Trigonal KSrTlCl6 from first principles

KSrTlCl6 was derived from CsPbTlCl6 (P312) by replacing Pb by Sr, then replacing Cs by K.

Structure relaxed by r2SCAN in our DFT code. Also run on that structure: the hybrid HSE06 (VASP). Relaxed separately: PBEsol (our DFT code) and the machine-learned potential MACE-MPA-0.

Computing times, on virtual CPUs of a shared Intel Xeon server
Method | k-points | One run
r2SCAN (our DFT code) | 4×4×4 | 62 s on 1 CPU
PBEsol (our DFT code) | 4×4×4 | 42 s on 1 CPU
r2SCAN+D4 (our DFT code) | 4×4×4 | 53 s on 1 CPU
mTASK (VASP) | 4×4×4 | not given
HSE06 (VASP) | 2×2×2 | not given
HISS (our DFT code) | 2×2×2 | 49 s on 1 CPU
HSE06+BSE (VASP) | 4×4×3 | not given
MACE-MPA-0 | n/a | under 1 s on 1 CPU
One run is the wall time to compute the 9-atom cell from scratch, at fixed geometry with those k-points, plus any analysis of its bands, orbitals and charges, which differs between methods. The time of a method with +BSE in its name includes its semilocal bands and screening, but not the run whose gap it borrows.

Spin-orbit coupling is left out of the properties listed below, though the crystal holds Tl.

Trigonal, P312 (No. 149), with a = 7.187 Å, c = 6.629 Å
Cl 6l (0.0296, 0.3769, 0.271)
K 1a (0, 0, 0)
Tl 1d (1/3, 2/3, 1/2)
Sr 1f (2/3, 1/3, 1/2)

K has 6 Cl at 3.17 Å; Sr has 6 Cl at 2.89 Å; Tl has 6 Cl at 2.62 Å.

At 0 K, r2SCAN finds a vibration that is very soft or unstable.

Property | r2SCAN | HSE06 | PBEsol | MACE-MPA-0
Band gap (eV) | 2.90 | 3.77 | 2.53 | n/a
Formation energy (eV/atom) | −1.834 | n/a | −1.627 | −1.706
Volume per atom (Å³) | 32.95 | n/a | 32.50 | 34.00
Bulk modulus (GPa) | n/a | n/a | 13 | 17
Harmonic-mean electron mass (m_e) | 0.977 | n/a | 0.871 | n/a
Mean electronic permittivity | 2.69 | n/a | 2.85 | n/a
Shear modulus (GPa) | n/a | n/a | 5 | 7
Debye temperature from elasticity (K) | n/a | n/a | 132 | 155
Highest TO phonon at Γ (cm⁻¹) | 241 | n/a | 236 | 232

In r2SCAN the gap is nearly direct; the valence edge is mainly Cl p; the conduction edge is mainly Cl p and Tl s. mTASK in the program VASP disagrees on the harmonic-mean electron mass, giving 2.403 m_e. Excitons were added by the Bethe-Salpeter equation (HSE06+BSE, in VASP), on r2SCAN bands moved rigidly to the gap of HSE06. In tests, such excitons' binding energies lay 10 to 90% above those of published calculations. The ions are held still. In a polar crystal their screening weakens the real binding, at times severalfold if it is well under 1 eV. HSE06's gap is often 1 to 3 eV too narrow in a wide-gap crystal, and about 1 eV in a thin film, which puts the excitons too low by as much, and an index up to 15% too high. In HSE06+BSE, the lowest direct exciton's binding energy is 1.88 eV and the lowest bright exciton's energy is 2.40 eV. The binding energy counts from the smallest direct gap, and that exciton is dark or weak.